Relaxed structures: Cd3S2Te

In Cd3S2Te, one S atom in 8 (site 3 of 3) was replaced by Cl, Se or I. All runs used one cell of 24 atoms, in which the atoms and the lattice relaxed.

Cl substituting for S (site 3 of 3) in Cd3S2Te (Fdd2), 1 in 8, relaxed in r2SCAN:
24
Lattice="-4.3498 -0.0048 -6.1771 4.3207 -0.0008 -6.1564 -4.3413 -13.0651 -0.0163" pbc="T T T"
S -0.03 -0.041 -10.666
Cd -2.206 -12.892 -9.283
Cd -2.204 -0.265 -9.269
Cd -2.028 -4.347 -9.045
Cd -2.181 -8.679 -8.921
Te -6.488 -10.996 -7.648
S -2.207 -10.884 -7.639
S -2.213 -6.499 -7.61
S -2.197 -2.218 -7.6
Te 2.16 -2.098 -7.59
Cd -0.021 -6.525 -6.298
Cd -4.359 -6.26 -6.169
Cd -0.181 -11.148 -6.114
Cd -4.182 -11.073 -6.023
Cd -4.199 -2.167 -5.969
Cd -0.183 -2.04 -6.046
Cl -0.006 -8.743 -4.572
Te -4.362 -8.63 -4.599
Te 0.002 -4.407 -4.494
S -4.36 -4.305 -4.526
S -0.011 -0.021 -4.486
Cd -2.352 -4.455 -2.969
Cd -2.162 -8.581 -2.883
S -2.144 -6.511 -1.441

Cl substituting for S (site 3 of 3) in Cd3S2Te (Fdd2), 1 in 8, relaxed in PBEsol:
24
Lattice="-4.3098 -0.0046 -6.1095 4.2805 -0.001 -6.0887 -4.3006 -12.9411 -0.0164" pbc="T T T"
S -0.031 -0.037 -10.548
Cd -2.185 -12.774 -9.18
Cd -2.184 -0.258 -9.166
Cd -2.01 -4.308 -8.946
Cd -2.157 -8.597 -8.825
Te -6.424 -10.89 -7.566
S -2.188 -10.782 -7.557
S -2.195 -6.437 -7.526
S -2.178 -2.197 -7.519
Te 2.14 -2.083 -7.507
Cd -0.021 -6.467 -6.222
Cd -4.319 -6.203 -6.099
Cd -4.142 -10.973 -5.958
Cd -0.176 -11.032 -6.046
Cd -0.182 -2.021 -5.982
Cd -4.161 -2.142 -5.905
Te -4.322 -8.553 -4.555
Cl -0.002 -8.66 -4.523
S -4.322 -4.261 -4.479
Te 0.001 -4.36 -4.441
S -0.012 -0.024 -4.434
Cd -2.139 -8.498 -2.858
Cd -2.334 -4.417 -2.936
S -2.124 -6.45 -1.423

Se substituting for S (site 3 of 3) in Cd3S2Te (Fdd2), 1 in 8, relaxed in r2SCAN:
24
Lattice="-4.331 -0.0009 -6.1076 4.3283 0.0001 -6.1057 -4.3311 -12.9934 -0.0019" pbc="T T T"
S -0.003 -0.052 -10.567
Cd -2.169 -12.775 -9.18
Cd -2.176 -0.241 -9.177
Cd -2.017 -4.365 -8.977
Cd -2.257 -8.618 -8.904
Te -6.502 -10.945 -7.544
S -2.162 -10.798 -7.541
S -2.169 -6.468 -7.513
S -2.178 -2.225 -7.544
Te 2.171 -2.072 -7.542
Cd 0.004 -6.644 -6.133
Cd -4.336 -6.269 -6.11
Cd -4.175 -10.956 -5.985
Cd -0.165 -2.004 -6.001
Cd -0.159 -10.968 -5.946
Cd -4.181 -2.153 -5.926
S -4.334 -12.984 -4.459
Se 0.016 -8.732 -4.49
Te -4.339 -8.571 -4.491
Te 0.009 -4.373 -4.487
S -4.341 -4.282 -4.485
Cd -2.061 -8.525 -2.878
Cd -2.322 -4.45 -2.944
S -2.16 -6.464 -1.402

Se substituting for S (site 3 of 3) in Cd3S2Te (Fdd2), 1 in 8, relaxed in PBEsol:
24
Lattice="-4.2903 -0.0009 -6.0476 4.2873 0.0001 -6.0454 -4.2904 -12.8717 -0.0019" pbc="T T T"
S -0.003 -0.053 -10.463
Cd -2.149 -12.659 -9.089
Cd -2.155 -0.234 -9.085
Cd -1.999 -4.322 -8.888
Cd -2.234 -8.538 -8.815
Te -6.441 -10.837 -7.471
S -2.142 -10.699 -7.468
S -2.158 -2.202 -7.47
Te 2.15 -2.056 -7.468
S -2.149 -6.406 -7.439
Cd 0.003 -6.577 -6.073
Cd -4.295 -6.213 -6.048
Cd -4.135 -10.857 -5.928
Cd -0.158 -10.868 -5.888
Cd -4.142 -2.134 -5.868
Cd -0.164 -1.983 -5.943
S -4.293 -12.862 -4.413
Se 0.017 -8.65 -4.447
Te -4.299 -8.495 -4.448
Te 0.009 -4.328 -4.442
S -4.301 -4.244 -4.442
Cd -2.043 -8.44 -2.85
Cd -2.301 -4.41 -2.916
S -2.14 -6.402 -1.385

I substituting for S (site 3 of 3) in Cd3S2Te (Fdd2), 1 in 8, relaxed in r2SCAN:
24
Lattice="-4.3797 -0.0048 -6.2055 4.3631 -0.0035 -6.1936 -4.3733 -13.1842 -0.0148" pbc="T T T"
S -0.017 -0.133 -10.728
Cd -2.211 -13.051 -9.358
Cd -2.215 -0.284 -9.347
Cd -2.028 -4.361 -9.107
Cd -2.033 -8.769 -8.808
Te -6.525 -11.144 -7.687
S -2.222 -11.051 -7.679
S -2.223 -6.51 -7.651
S -2.207 -2.226 -7.649
Te 2.182 -2.125 -7.635
Cd -0.012 -6.372 -6.397
Cd -0.172 -11.472 -6.247
Cd -4.377 -6.32 -6.191
Cd -0.181 -2.002 -6.108
Cd -4.206 -11.16 -6.04
Cd -4.223 -2.245 -6.026
I 0.014 -8.85 -4.604
Te -4.404 -8.708 -4.616
S -4.39 -4.356 -4.547
Te 0.007 -4.345 -4.511
S -0.01 -0.005 -4.516
Cd -2.363 -4.473 -3.006
Cd -2.336 -8.654 -2.75
S -2.157 -6.512 -1.443

I substituting for S (site 3 of 3) in Cd3S2Te (Fdd2), 1 in 8, relaxed in PBEsol:
24
Lattice="-4.3359 -0.0044 -6.1405 4.3186 -0.0033 -6.1282 -4.329 -13.0497 -0.0143" pbc="T T T"
S -0.018 -0.127 -10.613
Cd -2.189 -12.918 -9.256
Cd -2.194 -0.275 -9.246
Cd -2.008 -4.32 -9.011
Cd -2.022 -8.678 -8.727
Te -6.459 -11.026 -7.607
S -2.202 -10.935 -7.599
S -2.202 -6.446 -7.569
S -2.186 -2.204 -7.572
Te 2.16 -2.105 -7.554
Cd -0.01 -6.323 -6.321
Cd -0.171 -11.335 -6.17
Cd -4.332 -6.257 -6.12
Cd -4.166 -11.052 -5.98
Cd -4.181 -2.215 -5.964
Cd -0.181 -1.985 -6.045
I 0.016 -8.76 -4.555
Te -4.362 -8.623 -4.573
S -4.346 -4.308 -4.501
Te 0.008 -4.301 -4.462
S -0.011 -0.008 -4.468
Cd -2.34 -4.43 -2.974
Cd -2.304 -8.562 -2.732
S -2.131 -6.445 -1.426
